Crystal record: HfMoTi2O8 (Pmmm)

HfMoTi2O8 was built from HfNbTi2O8 (Pmmm; itself made from TiO2 by substitution) by replacing Nb by Mo.

How was it computed?
We optimised the atoms and lattice with plane-wave r2SCAN in VASP, keeping the symmetry. For comparison we relaxed it with the machine-learned potential PET-OMat-S.

Computing times, on virtual CPUs of a shared Intel Xeon server
Method | k-points | One run
r2SCAN (VASP) | 11×5×5 | not given
r2SCAN (GPAW) | 11×5×5 | 9.9 min on 8 CPUs
revTPSS (VASP) | 11×5×5 | not given
PET-OMat-S | n/a | under 1 s on 1 CPU
One run is the wall time to compute the 12-atom cell from scratch, at fixed geometry with those k-points, plus any analysis of its bands, orbitals and charges, which differs between methods.

A machine-learned potential finds that this structure, once disturbed, distorts and gains at least 13 meV per atom. r2SCAN often misses the gap of magnetic compounds like this one. The spins were started parallel, and another order may lie lower.

What does the calculation predict?
Formation energy (eV/atom): r2SCAN gives −3.112
Spin moment per atom (μB): r2SCAN gives 0.17
Volume per atom (Å³): r2SCAN gives 11.24, PET-OMat-S gives 11.57

It has no band gap in r2SCAN.

What is known of its stability?
At 0 K, PET-OMat-S finds it unstable, with imaginary vibration at the zone centre (down to 510i cm⁻¹).

Where are the atoms?
Orthorhombic, Pmmm (No. 47), with a = 3.102 Å, b = 6.571 Å, c = 6.619 Å
O 2s (1/2, 0, 0.306), 2n (0, 0.296, 1/2), 2t (1/2, 1/2, 0.190), 2m (0, 0.192, 0)
Ti 1c (0, 0, 1/2), 1b (1/2, 0, 0)
Mo 1e (0, 1/2, 0)
Hf 1h (1/2, 1/2, 1/2)

Hf has 6 O at 2.05 Å; Ti has 6 O at 1.95 to 2.02 Å; Mo has 6 O at 2.00 to 2.03 Å.